Relaxed structures: LaC8

In LaC8, every La atom was replaced by Y, Cs or Lu. Each began in the structure of LaC8, and the atoms and the lattice relaxed within its symmetry.

LaC8 (P6/mmm), relaxed in optB86b-vdW (VASP):
{"group": "P6/mmm", "cell": {"a": 5.001, "c": 4.696}, "sites": [["C", "2d", "1/3", "2/3", 0.5], ["C", "6m", 0.1676, 0.3351, 0.5], ["La", "1a", 0, 0, 0]]}

LaC8 (P6/mmm), relaxed in vdW-DF3-opt2 (Quantum ESPRESSO):
{"group": "P6/mmm", "cell": {"a": 5.002, "c": 4.698}, "sites": [["C", "2d", "1/3", "2/3", 0.5], ["C", "6m", 0.1675, 0.3351, 0.5], ["La", "1a", 0, 0, 0]]}

LaC8 (P6/mmm), relaxed in r2SCAN+rVV10 (VASP):
{"group": "P6/mmm", "cell": {"a": 4.986, "c": 4.698}, "sites": [["C", "2d", "1/3", "2/3", 0.5], ["C", "6m", 0.1676, 0.3352, 0.5], ["La", "1a", 0, 0, 0]]}

YC8 (P6/mmm), relaxed in PBEsol (our DFT code):
{"group": "P6/mmm", "cell": {"a": 4.992, "c": 4.274}, "sites": [["C", "2d", "1/3", "2/3", 0.5], ["C", "6m", 0.1679, 0.3358, 0.5], ["Y", "1a", 0, 0, 0]]}

YC8 (P6/mmm), relaxed in optB86b-vdW (VASP):
{"group": "P6/mmm", "cell": {"a": 5.011, "c": 4.295}, "sites": [["C", "2d", "1/3", "2/3", 0.5], ["C", "6m", 0.168, 0.336, 0.5], ["Y", "1a", 0, 0, 0]]}

YC8 (P6/mmm), relaxed in vdW-DF3-opt2 (Quantum ESPRESSO):
{"group": "P6/mmm", "cell": {"a": 5.012, "c": 4.302}, "sites": [["C", "2d", "1/3", "2/3", 0.5], ["C", "6m", 0.168, 0.3359, 0.5], ["Y", "1a", 0, 0, 0]]}

YC8 (P6/mmm), relaxed in r2SCAN+rVV10 (VASP):
{"group": "P6/mmm", "cell": {"a": 4.996, "c": 4.295}, "sites": [["C", "2d", "1/3", "2/3", 0.5], ["C", "6m", 0.1681, 0.3361, 0.5], ["Y", "1a", 0, 0, 0]]}

CsC8 (P6/mmm), relaxed in r2SCAN (our DFT code):
{"group": "P6/mmm", "cell": {"a": 4.949, "c": 6.061}, "sites": [["C", "2d", "1/3", "2/3", 0.5], ["C", "6m", 0.1665, 0.333, 0.5], ["Cs", "1a", 0, 0, 0]]}

CsC8 (P6/mmm), relaxed in optB86b-vdW (VASP):
{"group": "P6/mmm", "cell": {"a": 4.967, "c": 5.986}, "sites": [["C", "2d", "1/3", "2/3", 0.5], ["C", "6m", 0.1665, 0.3331, 0.5], ["Cs", "1a", 0, 0, 0]]}

CsC8 (P6/mmm), relaxed in r2SCAN+rVV10 (VASP):
{"group": "P6/mmm", "cell": {"a": 4.949, "c": 5.998}, "sites": [["C", "2d", "1/3", "2/3", 0.5], ["C", "6m", 0.1665, 0.333, 0.5], ["Cs", "1a", 0, 0, 0]]}

LuC8 (P6/mmm), relaxed in PBEsol (our DFT code):
{"group": "P6/mmm", "cell": {"a": 4.998, "c": 4.112}, "sites": [["C", "2d", "1/3", "2/3", 0.5], ["C", "6m", 0.1682, 0.3364, 0.5], ["Lu", "1a", 0, 0, 0]]}

LuC8 (P6/mmm), relaxed in optB86b-vdW (VASP):
{"group": "P6/mmm", "cell": {"a": 5.016, "c": 4.139}, "sites": [["C", "2d", "1/3", "2/3", 0.5], ["C", "6m", 0.1683, 0.3366, 0.5], ["Lu", "1a", 0, 0, 0]]}

LuC8 (P6/mmm), relaxed in r2SCAN+rVV10 (VASP):
{"group": "P6/mmm", "cell": {"a": 5.001, "c": 4.133}, "sites": [["C", "2d", "1/3", "2/3", 0.5], ["C", "6m", 0.1683, 0.3367, 0.5], ["Lu", "1a", 0, 0, 0]]}

LuC8 (P6/mmm), held on the lattice of LaC8, relaxed in r2SCAN (our DFT code):
{"group": "P6/mmm", "cell": {"a": 4.985, "c": 4.723}, "sites": [["C", "2d", "1/3", "2/3", 0.5], ["C", "6m", 0.1676, 0.3352, 0.5], ["Lu", "1a", 0, 0, 0]]}

LuC8 (P6/mmm), held on the lattice of LaC8, relaxed in PBEsol (our DFT code):
{"group": "P6/mmm", "cell": {"a": 4.984, "c": 4.659}, "sites": [["C", "2d", "1/3", "2/3", 0.5], ["C", "6m", 0.1675, 0.3351, 0.5], ["Lu", "1a", 0, 0, 0]]}

LuC8 (P6/mmm), held on the lattice of LaC8, relaxed in optB86b-vdW (VASP):
{"group": "P6/mmm", "cell": {"a": 5.001, "c": 4.696}, "sites": [["C", "2d", "1/3", "2/3", 0.5], ["C", "6m", 0.1676, 0.3351, 0.5], ["Lu", "1a", 0, 0, 0]]}

LuC8 (P6/mmm), held on the lattice of LaC8, relaxed in r2SCAN+rVV10 (VASP):
{"group": "P6/mmm", "cell": {"a": 4.986, "c": 4.698}, "sites": [["C", "2d", "1/3", "2/3", 0.5], ["C", "6m", 0.1676, 0.3352, 0.5], ["Lu", "1a", 0, 0, 0]]}
